Trigonal SrMgCl4 from first principles

This crystal was built from CaMgI4 (R-3m; itself made from CaCl2 by substitution) by replacing Ca by Sr, then replacing I by Cl.

Method
VASP relaxed the cell in PBE, with PBE PAW potentials (Mg, Cl, Sr_sv), a 450 eV cutoff, Gaussian smearing of 0.02 eV. That geometry also served for the hybrid HSE06@PBE (GPAW) and MS2 (GPAW). A copy was also relaxed with the machine-learned potential PET-MAD-S 1.6.

Computing times, on virtual CPUs of a shared server
Method | k-points | One run
PBE (VASP) | 6×6×6 | not given
MS2 (GPAW) | 6×6×6 | 6.3 min on 2 CPUs
HSE06@PBE (GPAW) | 3×3×3 | 95 s on 2 CPUs
PET-MAD-S 1.6 | n/a | under 1 s on 1 CPU
One run is the wall time to compute the 6-atom cell from scratch, at fixed geometry with those k-points, plus any analysis of its bands, orbitals and charges, which differs between methods.

A machine-learned potential finds that this structure, once disturbed, distorts and gains at least 100 meV per atom. The HSE06@PBE k-mesh misses a band edge, which was reached by a step of 0.22 eV along the PBE bands.

Structure
The crystal is trigonal, R-3m (No. 166, hexagonal axes), with a = 4.958 Å, c = 21.402 Å. Its sites are Mg 3b (0, 0, 1/2); Sr 3a (0, 0, 0); Cl 6c (0, 0, 0.3830), 6c (0, 0, 0.1361). Sr has 8 Cl at 2.91 to 3.05 Å; Mg has 8 Cl at 2.51 to 2.94 Å.

Stability
At 0 K, PBE finds it unstable, with imaginary vibration at the zone centre (down to 137i cm⁻¹).

Properties
Property | Method and value
Band gap (eV) | PBE gives 3.78, HSE06@PBE gives 5.09, MS2 gives 4.46
Formation energy (eV/atom) | PBE gives −2.018, PET-MAD-S 1.6 gives −2.329
Volume per atom (Å³) | PBE gives 25.32, PET-MAD-S 1.6 gives 24.78
Harmonic-mean electron mass (m_e) | PBE gives 0.406
Long-wavelength refractive index | PBE gives 1.76
Highest TO phonon at Γ (cm⁻¹) | PBE gives 271, PET-MAD-S 1.6 gives 298

In PBE the gap is indirect; the valence edge is mainly Cl p; the conduction edge is mainly Mg s and Cl s.